Relaxed structures: CuGaTi2O6

In CuGaTi2O6, one Cu atom in 4 was replaced by Mn, Co or Pd. All runs used one cell of 40 atoms, in which the atoms and the lattice relaxed.

CuGaTi2O6 (R3), relaxed in r2SCAN (VASP):
{"group": "R3", "cell": {"a": 5.071, "c": 13.705}, "sites": [["Cu", "3a", 0, 0, 0.6252], ["Ga", "3a", 0, 0, 0.3547], ["O", "9b", 0.0132, 0.3428, 0.4235], ["O", "9b", 0.0584, 0.7031, 0.9172], ["Ti", "3a", 0, 0, 0.1455], ["Ti", "3a", 0, 0, 0.8527]]}

Mn substituting for Cu in CuGaTi2O6 (R3), 1 in 4, spin-polarized, relaxed in r2SCAN (VASP):
{"group": "R3", "cell": {"a": 10.159, "c": 13.747}, "sites": [["Cu", "9b", 0.1662, 0.8328, 0.9569], ["Ga", "3a", 0, 0, 0.3543], ["Ga", "9b", 0.1679, 0.8318, 0.6884], ["Mn", "3a", 0, 0, 0.6386], ["O", "9b", 0.0012, 0.8429, 0.7536], ["O", "9b", 0.0032, 0.34, 0.7574], ["O", "9b", 0.0058, 0.8322, 0.0897], ["O", "9b", 0.0109, 0.6959, 0.5827], ["O", "9b", 0.0112, 0.1949, 0.5841], ["O", "9b", 0.0173, 0.1554, 0.2505], ["O", "9b", 0.1692, 0.6733, 0.0902], ["O", "9b", 0.1788, 0.0298, 0.9177], ["Ti", "3a", 0, 0, 0.1471], ["Ti", "3a", 0, 0, 0.8567], ["Ti", "9b", 0.0017, 0.5004, 0.1459], ["Ti", "9b", 0.002, 0.5012, 0.8507]]}

Mn substituting for Cu in CuGaTi2O6 (R3), 1 in 4, spin-polarized, relaxed in PBEsol (VASP):
{"group": "R3", "cell": {"a": 10.114, "c": 13.709}, "sites": [["Cu", "9b", 0.1662, 0.8325, 0.9596], ["Ga", "3a", 0, 0, 0.3547], ["Ga", "9b", 0.1685, 0.337, 0.6885], ["Mn", "3a", 0, 0, 0.6404], ["O", "9b", 0.0006, 0.8432, 0.7529], ["O", "9b", 0.0021, 0.34, 0.757], ["O", "9b", 0.0071, 0.8329, 0.0893], ["O", "9b", 0.0108, 0.1913, 0.5836], ["O", "9b", 0.0108, 0.6941, 0.5825], ["O", "9b", 0.016, 0.1558, 0.2504], ["O", "9b", 0.1682, 0.6736, 0.0893], ["O", "9b", 0.1792, 0.0282, 0.9173], ["Ti", "3a", 0, 0, 0.1476], ["Ti", "3a", 0, 0, 0.8562], ["Ti", "9b", 0.0011, 0.5007, 0.1459], ["Ti", "9b", 0.0018, 0.5009, 0.8508]]}

Co substituting for Cu in CuGaTi2O6 (R3), 1 in 4, spin-polarized, relaxed in r2SCAN (VASP):
{"group": "R3", "cell": {"a": 10.144, "c": 13.669}, "sites": [["Co", "3a", 0, 0, 0.653], ["Cu", "9b", 0.1665, 0.3334, 0.9582], ["Ga", "3a", 0, 0, 0.3547], ["Ga", "9b", 0.168, 0.3378, 0.6867], ["O", "9b", 0.0012, 0.3397, 0.7569], ["O", "9b", 0.0023, 0.8383, 0.7532], ["O", "9b", 0.0061, 0.8327, 0.0895], ["O", "9b", 0.0108, 0.6944, 0.5823], ["O", "9b", 0.0109, 0.191, 0.5844], ["O", "9b", 0.0186, 0.1563, 0.2504], ["O", "9b", 0.1693, 0.6745, 0.0896], ["O", "9b", 0.1798, 0.0303, 0.916], ["Ti", "3a", 0, 0, 0.1455], ["Ti", "3a", 0, 0, 0.8497], ["Ti", "9b", 0.0012, 0.5011, 0.1453], ["Ti", "9b", 0.1671, 0.3349, 0.1863]]}

Co substituting for Cu in CuGaTi2O6 (R3), 1 in 4, spin-polarized, relaxed in PBEsol (VASP):
{"group": "R3", "cell": {"a": 10.098, "c": 13.616}, "sites": [["Co", "3a", 0, 0, 0.6536], ["Cu", "9b", 0.1663, 0.3336, 0.9615], ["Ga", "3a", 0, 0, 0.3544], ["Ga", "9b", 0.1677, 0.3373, 0.6871], ["O", "9b", 0.0006, 0.8395, 0.7516], ["O", "9b", 0.0008, 0.34, 0.7566], ["O", "9b", 0.0069, 0.833, 0.0889], ["O", "9b", 0.0111, 0.1879, 0.5848], ["O", "9b", 0.0113, 0.6922, 0.5817], ["O", "9b", 0.017, 0.1566, 0.2502], ["O", "9b", 0.1689, 0.6753, 0.089], ["O", "9b", 0.1786, 0.0278, 0.9155], ["Ti", "3a", 0, 0, 0.1454], ["Ti", "3a", 0, 0, 0.8498], ["Ti", "9b", 0.0016, 0.5017, 0.1455], ["Ti", "9b", 0.167, 0.3355, 0.1866]]}

Pd substituting for Cu in CuGaTi2O6 (R3), 1 in 4, spin-polarized, relaxed in r2SCAN (VASP):
{"group": "R3", "cell": {"a": 10.181, "c": 13.775}, "sites": [["Cu", "9b", 0.1665, 0.8326, 0.9565], ["Ga", "3a", 0, 0, 0.3548], ["Ga", "9b", 0.1687, 0.8302, 0.6872], ["O", "9b", 0.0029, 0.3399, 0.7551], ["O", "9b", 0.005, 0.8362, 0.759], ["O", "9b", 0.0064, 0.8336, 0.0899], ["O", "9b", 0.0104, 0.6968, 0.5837], ["O", "9b", 0.0112, 0.2028, 0.581], ["O", "9b", 0.0182, 0.1552, 0.25], ["O", "9b", 0.1692, 0.6732, 0.0902], ["O", "9b", 0.1764, 0.029, 0.9174], ["Pd", "3a", 0, 0, 0.6453], ["Ti", "3a", 0, 0, 0.1465], ["Ti", "3a", 0, 0, 0.8542], ["Ti", "9b", 0.0016, 0.501, 0.8512], ["Ti", "9b", 0.0023, 0.4998, 0.1451]]}

Pd substituting for Cu in CuGaTi2O6 (R3), 1 in 4, spin-polarized, relaxed in PBEsol (VASP):
{"group": "R3", "cell": {"a": 10.141, "c": 13.727}, "sites": [["Cu", "9b", 0.1665, 0.8326, 0.9577], ["Ga", "3a", 0, 0, 0.3549], ["Ga", "9b", 0.1688, 0.83, 0.6876], ["O", "9b", 0.0023, 0.3402, 0.7548], ["O", "9b", 0.0044, 0.8362, 0.7586], ["O", "9b", 0.0076, 0.8344, 0.0894], ["O", "9b", 0.0103, 0.6949, 0.5834], ["O", "9b", 0.011, 0.1997, 0.581], ["O", "9b", 0.0166, 0.1553, 0.2498], ["O", "9b", 0.1688, 0.6738, 0.0897], ["O", "9b", 0.1766, 0.0275, 0.917], ["Pd", "3a", 0, 0, 0.6478], ["Ti", "3a", 0, 0, 0.1465], ["Ti", "3a", 0, 0, 0.8536], ["Ti", "9b", 0.0014, 0.5008, 0.8513], ["Ti", "9b", 0.0028, 0.5, 0.1453]]}
